Relaxed structures: Fe2O3

In Fe2O3, one Fe atom in 16 was replaced by Co, Ni or Zn. All runs used one cell of 40 atoms, in which the atoms and the lattice relaxed.

Co substituting for Fe in Fe2O3 (Pbcn), 1 in 16, spin-polarized, relaxed in r2SCAN:
40
Lattice="0.0242 5.0719 5.2248 0.0215 -5.0874 5.2401 7.4365 0.0018 0.032" pbc="T T T"
O 0.082 -0.221 1.228
O 2.599 -0.551 2.136
Fe 4.55 -1.286 2.489
Fe 6.604 1.261 2.478
Fe 0.854 -1.257 2.76
Fe 2.87 1.296 2.786
O 6.307 -1.972 3.146
O 4.894 0.546 3.169
O 0.051 0.235 3.888
O 3.741 -2.312 3.978
O 3.736 2.779 3.959
O 1.174 3.052 4.637
O 1.143 -2.091 4.674
O 2.597 0.5 4.727
O 2.513 -4.507 4.82
Fe 4.568 -3.827 5.118
Fe 6.62 -1.272 5.089
Fe 4.563 1.257 5.117
Fe 6.615 3.811 5.081
Co 0.753 -3.821 5.428
Fe 2.829 -1.341 5.428
Fe 0.869 1.252 5.385
Fe 2.858 3.82 5.41
O 6.398 -3.139 5.775
O 4.915 -0.564 5.792
O 6.32 1.99 5.771
O 4.893 4.524 5.782
O 0.046 -0.255 6.524
O 3.807 -2.787 6.589
O 3.735 2.277 6.585
O 1.205 -3.076 7.201
O 1.176 2.003 7.279
O 2.616 -0.543 7.362
Fe 4.585 -1.268 7.724
Fe 6.632 1.256 7.731
Fe 0.875 -1.271 7.998
Fe 2.851 1.289 8.081
O 6.348 -1.985 8.392
O 4.905 0.536 8.436
O 0.095 0.296 9.163

Ni substituting for Fe in Fe2O3 (Pbcn), 1 in 16, spin-polarized, relaxed in PBEsol (doubtful):
40
Lattice="-0.0126 4.8205 4.9266 -0.0177 -4.8151 4.9214 6.8869 0.0037 -0.0214" pbc="T T T"
O 6.847 -0.285 1.24
O 2.362 -0.516 1.958
O 1.046 1.896 2.024
Fe 4.155 -1.203 2.262
Fe 6.144 1.209 2.251
Fe 0.706 -1.203 2.65
Fe 2.701 1.214 2.639
O 5.806 -1.891 2.94
O 4.493 0.528 2.93
O 3.435 -2.13 3.68
O 6.86 0.286 3.672
O 3.434 2.686 3.679
O 1.071 -1.823 4.422
O 2.354 0.542 4.424
O 1.062 2.942 4.454
Fe 4.169 -3.606 4.722
Fe 6.155 -1.198 4.72
Fe 4.147 1.205 4.724
Fe 6.156 3.607 4.729
Ni 0.758 -3.601 5.094
Fe 2.705 -1.188 5.092
Fe 0.698 1.213 5.114
Fe 2.718 3.623 5.098
O 5.777 -2.908 5.403
O 4.497 -0.523 5.394
O 5.792 1.883 5.407
O 4.502 4.294 5.397
O 3.406 -2.679 6.134
O 3.422 2.141 6.139
O -0.02 -0.268 6.157
O 2.351 -0.523 6.882
O 1.051 1.889 6.905
Fe 4.137 -1.199 7.181
Fe 6.152 1.202 7.19
Fe 0.697 -1.203 7.58
Fe 2.707 1.203 7.557
O 4.5 0.526 7.848
O 5.789 -1.885 7.856
O 6.856 0.24 8.586
O 2.409 0.508 9.307

Zn substituting for Fe in Fe2O3 (Pbcn), 1 in 16, spin-polarized, relaxed in r2SCAN:
40
Lattice="0.0061 5.0905 5.2493 -0.0133 -5.0623 5.2216 7.5096 0.0141 -0.0045" pbc="T T T"
O 0.01 -0.232 1.302
O 2.588 -0.498 2.079
Fe 6.629 1.271 2.421
Fe 4.588 -1.265 2.478
Fe 0.859 -1.235 2.772
Fe 2.9 1.314 2.782
O 6.344 -1.977 3.139
O 4.9 0.567 3.143
O 6.321 3.08 3.182
O 3.73 -2.26 3.926
O 7.498 0.292 3.92
O 3.76 2.799 3.94
O 1.138 -1.964 4.66
O 2.59 0.569 4.717
O 1.155 3.101 4.658
Fe 4.578 -3.763 5.058
Fe 6.667 -1.273 5.07
Fe 4.602 1.284 5.091
Fe 6.631 3.846 5.121
Zn 0.9 -3.826 5.365
Fe 2.814 -1.281 5.402
Fe 0.854 1.269 5.389
Fe 2.928 3.833 5.396
O 6.296 -3.068 5.75
O 4.95 -0.514 5.773
O 6.376 2.002 5.783
O 4.925 4.545 5.793
O 3.709 -2.749 6.533
O 0.06 -0.302 6.562
O 3.767 2.317 6.561
O 2.604 -0.507 7.324
O 1.157 2.03 7.282
O 1.142 -2.921 7.385
Fe 4.585 -1.233 7.676
Fe 6.654 1.306 7.694
Fe 2.876 1.299 8.017
Fe 0.777 -1.249 8.072
O 4.955 0.577 8.391
O 0.067 0.184 9.059
O 2.663 0.553 9.912

Zn substituting for Fe in Fe2O3 (Pbcn), 1 in 16, spin-polarized, relaxed in PBEsol (doubtful):
40
Lattice="-0.0357 4.8274 4.9448 -0.0214 -4.8216 4.9392 6.9235 -0.0104 -0.0403" pbc="T T T"
O 6.847 -0.311 1.245
O 2.357 -0.519 1.947
O 1.043 1.905 2.082
Fe 6.159 1.204 2.231
Fe 4.162 -1.216 2.262
Fe 2.709 1.209 2.649
Fe 0.685 -1.196 2.665
O 5.822 -1.91 2.941
O 4.501 0.518 2.921
O 3.442 -2.14 3.687
O 6.872 0.28 3.665
O 3.441 2.674 3.678
O 1.066 -1.773 4.43
O 2.351 0.547 4.432
O 1.045 2.946 4.478
Fe 4.197 -3.614 4.723
Fe 6.172 -1.214 4.73
Fe 4.157 1.194 4.727
Fe 6.161 3.609 4.743
Zn 0.906 -3.608 5.12
Fe 2.711 -1.171 5.1
Fe 0.678 1.216 5.135
Fe 2.73 3.592 5.102
O 5.761 -2.899 5.417
O 4.513 -0.532 5.405
O 5.808 1.876 5.414
O 4.503 4.288 5.406
O 3.382 -2.697 6.126
O 6.882 -0.278 6.145
O 3.419 2.134 6.145
O 2.345 -0.531 6.888
O 1.033 1.892 6.942
Fe 4.131 -1.212 7.188
Fe 6.159 1.187 7.199
Fe 0.65 -1.208 7.623
Fe 2.711 1.192 7.552
O 4.511 0.519 7.848
O 5.786 -1.898 7.869
O 6.85 0.209 8.601
O 2.476 0.45 9.278
